Au7Cd2Ga2 (C2/m)

Au7Cd2Ga2 was built from Au7In2Ga2 (C2/m) by replacing In by Cd.

The DFT code relaxed the cell in PBEsol, with the DFT code's soft PAW datasets, plane waves to 420 eV, Gaussian smearing of 0.1 eV. A copy was also relaxed with the hybrid HSE06 and the machine-learned potential SevenNet-0.

Computing times, on virtual CPUs of a shared AMD EPYC server
Method | k-points | One run
PBEsol | 5×5×8 | 83 s on 1 CPU
r2SCAN | 5×5×8 | 73 s on 1 CPU
HSE06 | 5×5×8 | 86 s on 12 CPUs
SevenNet-0 | n/a | under 1 s on 1 CPU
One run is the wall time to compute the 11-atom cell from scratch, at fixed geometry with those k-points, plus any analysis of its bands, orbitals and charges, which differs between methods.

The cell's proportions changed by 51% as it relaxed. A machine-learned potential finds that this structure, once disturbed, distorts and gains at least 7 meV per atom. PBEsol: This metal's shear constants change too much with the k-mesh or smearing to give. HSE06 tends to make a metal's bands too wide and its moments too large, so a GGA is often nearer to measurement. The density of states is a broadened average over interpolated bands, and can be 20% or more from the value at the Fermi level itself.

The crystal is monoclinic (C2/m). Its primitive cell in POSCAR format:
Au7Cd2Ga2
1.0
1.2178 -6.685 -0.8341
6.7318 0.9247 -0.8341
-1.2964 0.9394 4.6013
Ga Cd Au
2 2 7
Direct
0.2822 0.2822 0.0277
0.7178 0.7178 0.9723
0.796 0.204 0.5
0.204 0.796 0.5
0 0 0
0.4077 0.4077 0.6441
0.5923 0.5923 0.3559
0.9284 0.4168 0.1731
0.0716 0.5832 0.8269
0.5832 0.0716 0.8269
0.4168 0.9284 0.1731

Formation energy (eV/atom): PBEsol gives −0.132, HSE06 gives −0.145, SevenNet-0 gives −0.168
Volume per atom (Å³): PBEsol gives 18.15, HSE06 gives 18.71, SevenNet-0 gives 19.46
Bulk modulus (GPa): PBEsol gives 106
Density of states within 0.4 eV of E_F (states/eV per atom): PBEsol gives 0.29, HSE06 gives 0.24

It has no band gap in PBEsol. It has none in HSE06 either.

At 0 K, PBEsol finds a vibration that is very soft or unstable.